Relaxed structures: TiO2

Biaxial strain was applied to TiO2 in the (100) plane. Positive strain is tensile. The atoms and the rest of the lattice relaxed, so that the only stress is the imposed one.

TiO2 (Pbcn), -1.5% biaxial strain in the (100) plane, relaxed in PBE (VASP):
{"group": "Pbcn", "cell": {"a": 4.653, "b": 5.492, "c": 4.857}, "sites": [["O", "8d", 0.2277, 0.3832, 0.5806], ["Ti", "4c", 0, 0.3197, 0.25]]}

TiO2 (Pbcn), -0.75% biaxial strain in the (100) plane, relaxed in PBE (VASP):
{"group": "Pbcn", "cell": {"a": 4.618, "b": 5.534, "c": 4.894}, "sites": [["O", "8d", 0.2282, 0.3818, 0.5809], ["Ti", "4c", 0, 0.3217, 0.25]]}

TiO2 (Pbcn), +0.75% biaxial strain in the (100) plane, relaxed in PBE (VASP):
{"group": "Pbcn", "cell": {"a": 4.548, "b": 5.617, "c": 4.968}, "sites": [["O", "8d", 0.2291, 0.3795, 0.5813], ["Ti", "4c", 0, 0.3248, 0.25]]}

TiO2 (Pbcn), +1.5% biaxial strain in the (100) plane, relaxed in PBE (VASP):
{"group": "Pbcn", "cell": {"a": 4.515, "b": 5.659, "c": 5.005}, "sites": [["O", "8d", 0.2296, 0.3784, 0.5814], ["Ti", "4c", 0, 0.3259, 0.25]]}

TiO2 (Pbcn), +1.5% biaxial strain in the (100) plane, other dimensions held, relaxed in PBE (VASP):
{"group": "Pbcn", "cell": {"a": 4.583, "b": 5.659, "c": 5.005}, "sites": [["O", "8d", 0.2285, 0.3775, 0.5814], ["Ti", "4c", 0, 0.3236, 0.25]]}
